Computed properties of Rh6Cu3AlIn2 (C2/m)

Rh6Cu3AlIn2 was built from Ni2CuAl (P4/mmm) by replacing Ni by Ag, then replacing 66.7% of the Al by In in an ordered pattern, then replacing Ag by Rh.

The geometry is from PBEsol (420 eV cutoff) under symmetry constraints. Single-point runs followed with the hybrid HSE06. Values from the machine-learned potential PET-OMat-S follow a separate relaxation.

Computing times, on virtual CPUs of a shared AMD EPYC server
Method | k-points | One run
PBEsol | 6×6×4 | 58 s on 1 CPU
r2SCAN | 6×6×4 | 64 s on 1 CPU
HSE06 | 6×6×4 | 1.8 min on 6 CPUs
PET-OMat-S | n/a | under 1 s on 1 CPU
One run is the wall time to compute the 12-atom cell from scratch, at fixed geometry with those k-points, plus any analysis of its bands, orbitals and charges, which differs between methods.

The cell's proportions changed by 38% as it relaxed. HSE06 tends to make a metal's bands too wide and its moments too large, so a GGA is often nearer to measurement. The density of states is a broadened average over interpolated bands, and can be 20% or more from the value at the Fermi level itself.

{"space_group": "C2/m (No. 12)", "abc_angstrom": [8.657, 5.977, 6.735], "angles": [90, 106.67, 90], "sites": [["In", "4i", 0.6728, 0, 0.1571], ["Al", "2c", 0, 0, 0.5], ["Rh", "4f", 0.25, 0.25, 0.5], ["Rh", "8j", 0.4317, 0.2587, 0.182], ["Cu", "4i", 0.1784, 0, 0.1664], ["Cu", "2d", 0, 0.5, 0.5]]}

At 0 K, PBEsol finds no imaginary vibration at the zone centre.

Property | Method and value
Formation energy (eV/atom) | PBEsol gives −0.243, PET-OMat-S gives −0.250
Volume per atom (Å³) | PBEsol gives 13.91, PET-OMat-S gives 14.49
Bulk modulus (GPa) | PBEsol gives 199, PET-OMat-S gives 171
Density of states within 0.4 eV of E_F (states/eV per atom) | PBEsol gives 0.91, HSE06 gives 0.62
Shear modulus (GPa) | PBEsol gives 68, PET-OMat-S gives 60
Debye temperature from elasticity (K) | PBEsol gives 351, PET-OMat-S gives 333

It has no band gap in PBEsol, and the states at the Fermi level are mainly Rh d. It has none in HSE06 either.